Relaxed structures: Cd2SeTe

The crystal structure of Cd2SeTe was changed from P3m1 to P-4m2 or R3m. The composition was held, and the atoms and the lattice relaxed within each structure's symmetry.

Cd2SeTe (P3m1), relaxed in WC (Quantum ESPRESSO):
{"group": "P3m1", "cell": {"a": 4.454, "c": 7.289}, "sites": [["Cd", "1a", 0, 0, 0.4832], ["Cd", "1b", "1/3", "2/3", 0.0155], ["Se", "1a", 0, 0, 0.1214], ["Te", "1b", "1/3", "2/3", 0.6283]]}

Cd2SeTe (P-4m2), relaxed in WC (Quantum ESPRESSO):
{"group": "P-4m2", "cell": {"a": 4.463, "c": 6.281}, "sites": [["Cd", "2g", 0, 0.5, 0.2319], ["Se", "1b", 0.5, 0.5, 0], ["Te", "1d", 0, 0, 0.5]]}

Cd2SeTe (R3m), relaxed in WC (Quantum ESPRESSO):
{"group": "R3m", "cell": {"a": 4.456, "c": 21.83}, "sites": [["Cd", "3a", 0, 0, 0.5053], ["Cd", "3a", 0, 0, 0.9946], ["Se", "3a", 0, 0, 0.874], ["Te", "3a", 0, 0, 0.3762]]}
